Relaxed structures: KNbSe3

Hydrostatic pressure was applied to KNbSe3. The atoms and the lattice relaxed at each pressure.

KNbSe3 (R3m), unstable to distortion according to a learned potential, relaxed in r2SCAN (VASP):
{"group": "R3m", "cell": {"a": 7.23, "c": 9.165}, "sites": [["K", "3a", 0, 0, 0.4797], ["Nb", "3a", 0, 0, 0.034], ["Se", "9b", 0.0123, 0.5061, 0.4766]]}

KNbSe3 (R3m), at 1.5 GPa, relaxed in r2SCAN (VASP):
{"group": "R3m", "cell": {"a": 7.162, "c": 9.026}, "sites": [["K", "3a", 0, 0, 0.479], ["Nb", "3a", 0, 0, 0.0325], ["Se", "9b", 0.0143, 0.5071, 0.4774]]}

KNbSe3 (R3m), at 1.5 GPa, relaxed in PBE (VASP):
{"group": "R3m", "cell": {"a": 7.191, "c": 9.062}, "sites": [["K", "3a", 0, 0, 0.477], ["Nb", "3a", 0, 0, 0.0327], ["Se", "9b", 0.0155, 0.5077, 0.478]]}

KNbSe3 (R3m), at 3 GPa, relaxed in r2SCAN (VASP):
{"group": "R3m", "cell": {"a": 7.107, "c": 8.915}, "sites": [["K", "3a", 0, 0, 0.4785], ["Nb", "3a", 0, 0, 0.0313], ["Se", "9b", 0.0158, 0.5079, 0.4779]]}

KNbSe3 (R3m), at 3 GPa, relaxed in PBE (VASP):
{"group": "R3m", "cell": {"a": 7.132, "c": 8.943}, "sites": [["K", "3a", 0, 0, 0.4766], ["Nb", "3a", 0, 0, 0.0314], ["Se", "9b", 0.0171, 0.5085, 0.4785]]}

KNbSe3 (R3m), at 4.5 GPa, relaxed in r2SCAN (VASP):
{"group": "R3m", "cell": {"a": 7.06, "c": 8.824}, "sites": [["K", "3a", 0, 0, 0.478], ["Nb", "3a", 0, 0, 0.0306], ["Se", "9b", 0.0171, 0.5085, 0.4783]]}

KNbSe3 (R3m), at 4.5 GPa, relaxed in PBE (VASP):
{"group": "R3m", "cell": {"a": 7.081, "c": 8.846}, "sites": [["K", "3a", 0, 0, 0.4762], ["Nb", "3a", 0, 0, 0.0306], ["Se", "9b", 0.0184, 0.5092, 0.4789]]}
